Cubic TaNbAl2 from first principles

This crystal was derived from TaNbMo2 (Fm-3m; itself made from TiRu2Al by substitution) by replacing Mo by Al.

How was it computed?
Structure relaxed by PBEsol in our DFT code. Relaxed separately: the machine-learned potential PET-OMat-S.

Computing times, on virtual CPUs of a shared Intel Xeon (Granite Rapids) server
Method | k-points | One run
PBEsol (our DFT code) | 10×10×10 | 13 s on 1 CPU
PET-OMat-S | n/a | under 1 s on 1 CPU
One run is the wall time to compute the 4-atom cell from scratch, at fixed geometry with those k-points, plus any analysis of its bands, orbitals and charges, which differs between methods.

A machine-learned potential finds that this structure, once disturbed, distorts and gains at least 280 meV per atom. The plasma energy is the unscreened one, from the bands' slopes on the Fermi surface, which was sampled on a fine grid of its own, and not on the k-mesh. It is not the plasmon's energy, which is shifted by transitions between bands. Among metals that have been measured, Drude fits to optical data mostly come within 10% of such values for simple and noble metals. They are up to about 40% lower for transition metals and their compounds, and lower still for strongly correlated ones. Spin-orbit coupling can matter with Ta: in tests on metals with 5d elements, it lowered the plasma energy by 5% typically and 17% at most. The product ρλ of resistivity and mean free path follows from the Fermi surface alone, which was sampled on a fine grid of its own, and not on the k-mesh. It assumes one mean free path λ for all electrons, and gives neither ρ nor λ by itself. The smaller it is, the less resistivity a thin film's or wire's surfaces add. As a guide to real films it is rough: among metals that have been measured, fits to resistivity against thickness match it for some, and are larger for most, at times tenfold. Spin-orbit coupling can matter with Ta: in tests on W and Pt, it raised ρλ by 10 to 25%.

Where are the atoms?
data_TaNbAl2
_symmetry_space_group_name_H-M 'Fm-3m'
_symmetry_Int_Tables_number 225
_cell_length_a 6.397
_cell_length_b 6.397
_cell_length_c 6.397
_cell_angle_alpha 90
_cell_angle_beta 90
_cell_angle_gamma 90
loop_
_atom_site_label
_atom_site_fract_x
_atom_site_fract_y
_atom_site_fract_z
Nb1 0 0 0
Al1 0.25 0.25 0.25
Ta1 0 0 0.5

What is known of its stability?
At 0 K, PBEsol finds it unstable against strain, though PBEsol in the program VASP finds no imaginary vibration at the zone centre. In PBEsol it is unstable against its elements.

What does the calculation predict?
Formation energy (eV/atom): PBEsol gives 0.041, PET-OMat-S gives 0.021
Volume per atom (Å³): PBEsol gives 16.36, PET-OMat-S gives 16.84
Drude plasma energy (mean over directions), in eV: PBEsol gives 5.94
Resistivity times mean free path, ρλ (mean over directions), in 10⁻¹⁶ Ω m²: PBEsol gives 7.01

It has no band gap in PBEsol, and the states at the Fermi level are mainly Nb d and Ta d.